Sn3Ge8C (P3m1)

This crystal was derived from Sn3Ge8Si (P3m1; itself made from Ge by substitution) by replacing Si by C.

We optimised the atoms and lattice with plane-wave r2SCAN in our DFT code, keeping the symmetry. For comparison we relaxed it with PBEsol (our DFT code).

Computing times, on virtual CPUs of a shared AMD EPYC server
Method | k-points | One run
r2SCAN (our DFT code) | 8×8×2 | 94 s on 1 CPU
PBEsol (our DFT code) | 8×8×2 | 46 s on 1 CPU
HISS (our DFT code) | 8×8×2 | 2 min on 8 CPUs
HSE06 (VASP) | 5×5×1 | not given
One run is the wall time to compute the 12-atom cell from scratch, at fixed geometry with those k-points, plus any analysis of its bands, orbitals and charges, which differs between methods.

A machine-learned potential finds that this structure, once disturbed, distorts and gains at least 71 meV per atom. The formation energy's elemental references include diamond-cubic C.

Method | Formation energy (eV/atom) | Volume per atom (Å³) | Bulk modulus (GPa)
r2SCAN | 0.361 | 23.98 | n/a
PBEsol | 0.345 | 23.75 | 62

It has no band gap in r2SCAN. It has none in HISS either.

At 0 K, r2SCAN finds no imaginary vibration at the zone centre, though the machine-learned potential MACE-MPA-0 finds it unstable, with imaginary vibration in a supercell of 48 atoms (down to 31i cm⁻¹). In r2SCAN it is unstable against its elements.

{"space_group": "P3m1 (No. 156)", "abc_angstrom": [4.05, 4.05, 20.262], "angles": [90, 90, 120], "sites": [["C", "1b", 0.3333, 0.6667, 0.0245], ["Ge", "1b", 0.3333, 0.6667, 0.1229], ["Ge", "1a", 0, 0, 0.3087], ["Ge", "1b", 0.3333, 0.6667, 0.3492], ["Ge", "1b", 0.3333, 0.6667, 0.4703], ["Ge", "1a", 0, 0, 0.6526], ["Ge", "1b", 0.3333, 0.6667, 0.693], ["Ge", "1b", 0.3333, 0.6667, 0.814], ["Ge", "1a", 0, 0, 0.9982], ["Sn", "1a", 0, 0, 0.1784], ["Sn", "1a", 0, 0, 0.5218], ["Sn", "1a", 0, 0, 0.8663]]}